Computed properties of Pt2Ni2GeSi (Cm)

Pt2Ni2GeSi was built from Pt2Pd2GeSi (Cm; itself made from Pt2Si by substitution) by replacing Pd by Ni.

How was it computed?
We optimised the atoms and lattice with plane-wave PBEsol, keeping the symmetry.

Computing times, on virtual CPUs of a shared Intel Xeon (Granite Rapids) server
Method | k-points | One run
PBEsol | 9×9×2 | 2.5 min on 2 CPUs
r2SCAN+rVV10 | 9×9×2 | 2.5 min on 2 CPUs
One run is the wall time to compute the 12-atom cell from scratch, at fixed geometry with those k-points, plus any analysis of its bands, orbitals and charges, which differs between methods.

The properties listed below are for a state with no moment on Ni. The density of states is a broadened average over interpolated bands, and can be 20% or more from the value at the Fermi level itself.

Where are the atoms?
data_Pt2Ni2GeSi
_symmetry_space_group_name_H-M 'Cm'
_symmetry_Int_Tables_number 8
_cell_length_a 7.049
_cell_length_b 3.892
_cell_length_c 12.317
_cell_angle_alpha 90
_cell_angle_beta 92.13
_cell_angle_gamma 90
loop_
_atom_site_label
_atom_site_fract_x
_atom_site_fract_y
_atom_site_fract_z
Si1 0.2033 0 0.7621
Si2 0.5142 0 0.5033
Ge1 0.0402 0 0.973
Ge2 0.7429 0 0.2591
Ni1 0.8782 0 0.802
Ni2 0.3603 0 0.9285
Ni3 0.1883 0 0.5722
Ni4 0.4262 0 0.3156
Pt1 0.5301 0 0.6949
Pt2 0.8372 0 0.4542
Pt3 0.716 0 0.0494
Pt4 0.0631 0 0.1857

What does the calculation predict?
Method | Formation energy (eV/atom) | Volume per atom (Å³) | Density of states within 0.4 eV of E_F (states/eV per atom)
PBEsol | −0.469 | 14.07 | 0.34

It has no band gap in PBEsol.

What is known of its stability?
The machine-learned potential SevenNet-l3i5 relaxes the crystal into a higher symmetry, or very nearly so.